Relaxed structures: Ti3VSi3Ge

In Ti3VSi3Ge, every V atom was replaced by Co, Mo or Ta. Each began in the structure of Ti3VSi3Ge, and the atoms and the lattice relaxed within its symmetry.

Ti3VSi3Ge (Pm), relaxed in PBE (VASP):
{"group": "Pm", "cell": {"a": 4.996, "b": 3.614, "c": 7.016, "beta": 110.45}, "sites": [["Ge", "1b", 0.8836, 0.5, 0.2958], ["Si", "1a", 0.5226, 0, 0.213], ["Si", "1a", 0.5281, 0, 0.7026], ["Si", "1b", 0.859, 0.5, 0.7876], ["Ti", "1a", 0.9812, 0, 0.0629], ["Ti", "1a", 0.9872, 0, 0.5778], ["Ti", "1b", 0.4063, 0.5, 0.9258], ["V", "1b", 0.426, 0.5, 0.4344]]}

Ti3MoSi3Ge (Pm), relaxed in PBE (VASP):
{"group": "Pm", "cell": {"a": 5.019, "b": 3.631, "c": 7.049, "beta": 110.35}, "sites": [["Ge", "1b", 0.8793, 0.5, 0.2928], ["Mo", "1b", 0.4264, 0.5, 0.4354], ["Si", "1a", 0.5221, 0, 0.2073], ["Si", "1a", 0.533, 0, 0.7105], ["Si", "1b", 0.862, 0.5, 0.7894], ["Ti", "1a", 0.9769, 0, 0.0608], ["Ti", "1a", 0.9889, 0, 0.5789], ["Ti", "1b", 0.4055, 0.5, 0.925]]}

Ti3TaSi3Ge (Pm), relaxed in PBE (VASP):
{"group": "Pm", "cell": {"a": 5.057, "b": 3.646, "c": 7.104, "beta": 110.47}, "sites": [["Ge", "1b", 0.8718, 0.5, 0.2918], ["Si", "1a", 0.5207, 0, 0.2005], ["Si", "1a", 0.535, 0, 0.7146], ["Si", "1b", 0.8662, 0.5, 0.792], ["Ta", "1b", 0.4198, 0.5, 0.4335], ["Ti", "1a", 0.984, 0, 0.0653], ["Ti", "1a", 0.9899, 0, 0.5782], ["Ti", "1b", 0.4065, 0.5, 0.9242]]}
